Relaxed structures: BeS

Films of BeS with (110) faces were cut to different thicknesses. Each has the bulk's composition, and bare surfaces. The in-plane lattice was held at the bulk's, and all atoms relaxed.

The (110) surface of BeS (F-43m), 5.2 Å film, relaxed in r2SCAN (VASP):
6
Lattice="4.8727 0 0 0 3.4455 0 0 0 16.4485" pbc="T T F"
S 1.278 0 6.416
Be 2.247 1.723 6.834
Be 0.141 0 8.224
S 3.772 1.723 8.224
Be 2.247 1.723 9.615
S 1.278 0 10.033

The (110) surface of BeS (F-43m), 5.2 Å film, relaxed in PBE (GPAW):
6
Lattice="4.885 0 0 0 3.4542 0 0 0 16.4485" pbc="T T F"
S 1.277 0 6.403
Be 2.25 1.727 6.839
Be 0.149 0 8.224
S 3.789 1.727 8.224
Be 2.25 1.727 9.609
S 1.277 0 10.045

The (110) surface of BeS (F-43m), 10.3 Å film, relaxed in r2SCAN (VASP):
12
Lattice="4.8727 0 0 0 3.4455 0 0 0 21.6214" pbc="T T F"
S 1.237 0 6.414
Be 2.178 1.723 6.886
Be 0.065 0 8.155
S 3.718 1.723 8.226
S 1.269 0 9.934
Be 2.496 1.723 9.972
Be 0.059 0 11.65
S 3.706 1.723 11.688
S 1.282 0 13.395
Be 2.502 1.723 13.466
Be 4.615 0 14.735
S 3.673 1.723 15.207

The (110) surface of BeS (F-43m), 10.3 Å film, relaxed in PBE (GPAW):
12
Lattice="4.885 0 0 0 3.4542 0 0 0 21.6214" pbc="T T F"
S 1.233 0 6.393
Be 2.18 1.727 6.882
Be 0.069 0 8.149
S 3.731 1.727 8.22
S 1.274 0 9.93
Be 2.504 1.727 9.968
Be 0.062 0 11.654
S 3.717 1.727 11.691
S 1.288 0 13.401
Be 2.512 1.727 13.473
Be 4.622 0 14.74
S 3.675 1.727 15.228

The (110) surface of BeS (F-43m), 15.5 Å film, relaxed in r2SCAN (VASP):
18
Lattice="4.8727 0 0 0 3.4455 0 0 0 26.7942" pbc="T T F"
S 1.217 0 6.417
Be 2.159 1.723 6.886
Be 0.047 0 8.159
S 3.699 1.723 8.226
S 1.249 0 9.939
Be 2.475 1.723 9.967
Be 0.041 0 11.668
S 3.694 1.723 11.677
S 1.256 0 13.397
Be 2.474 1.723 13.397
Be 0.041 0 15.126
S 3.694 1.723 15.117
Be 2.475 1.723 16.828
S 1.249 0 16.855
Be 0.047 0 18.635
S 3.699 1.723 18.569
Be 2.159 1.723 19.908
S 1.217 0 20.378

The (110) surface of BeS (F-43m), 15.5 Å film, relaxed in PBE (GPAW):
18
Lattice="4.885 0 0 0 3.4542 0 0 0 26.7942" pbc="T T F"
S 1.212 0 6.388
Be 2.16 1.727 6.874
Be 0.05 0 8.145
S 3.711 1.727 8.211
S 1.253 0 9.928
Be 2.482 1.727 9.955
Be 0.042 0 11.663
S 3.705 1.727 11.672
S 1.26 0 13.397
Be 2.481 1.727 13.397
Be 0.042 0 15.131
S 3.705 1.727 15.123
Be 2.482 1.727 16.84
S 1.253 0 16.866
Be 0.05 0 18.649
S 3.711 1.727 18.583
Be 2.16 1.727 19.92
S 1.212 0 20.406

The (110) surface of BeS (F-43m), 20.7 Å film, relaxed in r2SCAN (VASP):
24
Lattice="4.8727 0 0 0 3.4455 0 0 0 31.967" pbc="T T F"
S 1.207 0 6.416
Be 2.15 1.723 6.886
Be 0.037 0 8.159
S 3.69 1.723 8.226
S 1.239 0 9.939
Be 2.465 1.723 9.967
Be 0.031 0 11.668
S 3.684 1.723 11.678
S 1.247 0 13.396
Be 2.465 1.723 13.4
Be 0.029 0 15.12
S 3.683 1.723 15.123
S 1.247 0 16.844
Be 2.465 1.723 16.847
Be 0.028 0 18.567
S 3.683 1.723 18.571
S 1.248 0 20.289
Be 2.468 1.723 20.299
Be 0.029 0 22
S 3.676 1.723 22.028
S 1.253 0 23.741
Be 2.474 1.723 23.808
Be 4.586 0 25.081
S 3.643 1.723 25.551

The (110) surface of BeS (F-43m), 20.7 Å film, relaxed in PBE (GPAW):
24
Lattice="4.885 0 0 0 3.4542 0 0 0 31.967" pbc="T T F"
S 1.202 0 6.381
Be 2.15 1.727 6.867
Be 0.04 0 8.138
S 3.701 1.727 8.205
S 1.243 0 9.921
Be 2.473 1.727 9.949
Be 0.032 0 11.656
S 3.695 1.727 11.666
S 1.251 0 13.389
Be 2.472 1.727 13.393
Be 0.03 0 15.118
S 3.693 1.727 15.12
S 1.251 0 16.847
Be 2.473 1.727 16.849
Be 0.03 0 18.574
S 3.693 1.727 18.578
S 1.252 0 20.301
Be 2.475 1.727 20.311
Be 0.03 0 22.018
S 3.686 1.727 22.046
S 1.259 0 23.762
Be 2.483 1.727 23.829
Be 4.592 0 25.1
S 3.645 1.727 25.586
